Relaxed structures: Sr2RuGa3

One point defect at a time was put into Sr2RuGa3: Sr vacancy; Ru vacancy. The perfect cell has 36 atoms. Its lattice was held, and the atoms relaxed.

A neutral Sr vacancy in Sr2RuGa3 (P63/mmc), 36-atom cell, relaxed in r2SCAN:
{"group": "R3", "cell": {"a": 10.11, "c": 26.345}, "sites": [["Ga", "9b", 0.0003, 0.496, 0.0823], ["Ga", "9b", 0.0006, 0.8092, 0.9174], ["Ga", "9b", 0.0041, 0.8261, 0.2472], ["Ga", "9b", 0.0187, 0.5387, 0.4177], ["Ga", "9b", 0.1479, 0.7957, 0.084], ["Ga", "9b", 0.1544, 0.6731, 0.2512], ["Ru", "9b", 0.0004, 0.6628, 0.1666], ["Ru", "9b", 0.0014, 0.6498, 0.0002], ["Sr", "3a", 0, 0, 0.1329], ["Sr", "3a", 0, 0, 0.3465], ["Sr", "3a", 0, 0, 0.4849], ["Sr", "3a", 0, 0, 0.682], ["Sr", "3a", 0, 0, 0.8208], ["Sr", "9b", 0.0021, 0.3274, 0.1841], ["Sr", "9b", 0.0402, 0.373, 0.6547]]}

A neutral Sr vacancy in Sr2RuGa3 (P63/mmc), 36-atom cell, relaxed in PBEsol:
{"group": "R3", "cell": {"a": 9.931, "c": 26.256}, "sites": [["Ga", "9b", 0, 0.8173, 0.9179], ["Ga", "9b", 0.0003, 0.4972, 0.0827], ["Ga", "9b", 0.0027, 0.8259, 0.2477], ["Ga", "9b", 0.0144, 0.5307, 0.4173], ["Ga", "9b", 0.1512, 0.8033, 0.0838], ["Ga", "9b", 0.1552, 0.6706, 0.2509], ["Ru", "9b", 0, 0.6632, 0.1665], ["Ru", "9b", 0.0012, 0.6526, 0.0002], ["Sr", "3a", 0, 0, 0.135], ["Sr", "3a", 0, 0, 0.3473], ["Sr", "3a", 0, 0, 0.4844], ["Sr", "3a", 0, 0, 0.6822], ["Sr", "3a", 0, 0, 0.8194], ["Sr", "9b", 0.0018, 0.328, 0.1844], ["Sr", "9b", 0.0343, 0.3674, 0.6536]]}

A neutral Ru vacancy in Sr2RuGa3 (P63/mmc), 36-atom cell, relaxed in r2SCAN:
{"group": "R-3", "cell": {"a": 10.11, "c": 26.345}, "sites": [["Ga", "18f", 0.0005, 0.8495, 0.4165], ["Ga", "18f", 0.0007, 0.1522, 0.9123], ["Ga", "18f", 0.0009, 0.1512, 0.251], ["Ru", "3b", 0, 0, 0.5], ["Ru", "6c", 0, 0, 0.1689], ["Ru", "6c", 0, 0, 0.3337], ["Sr", "18f", 0.0005, 0.6684, 0.9845], ["Sr", "18f", 0.0008, 0.6643, 0.1846]]}

A neutral Ru vacancy in Sr2RuGa3 (P63/mmc), 36-atom cell, relaxed in PBEsol:
{"group": "R-3", "cell": {"a": 9.931, "c": 26.256}, "sites": [["Ga", "18f", 0.0004, 0.846, 0.4165], ["Ga", "18f", 0.0005, 0.1555, 0.9125], ["Ga", "18f", 0.0006, 0.1545, 0.2508], ["Ru", "3b", 0, 0, 0.5], ["Ru", "6c", 0, 0, 0.1688], ["Ru", "6c", 0, 0, 0.3337], ["Sr", "18f", 0.0005, 0.6683, 0.9838], ["Sr", "18f", 0.001, 0.6647, 0.185]]}
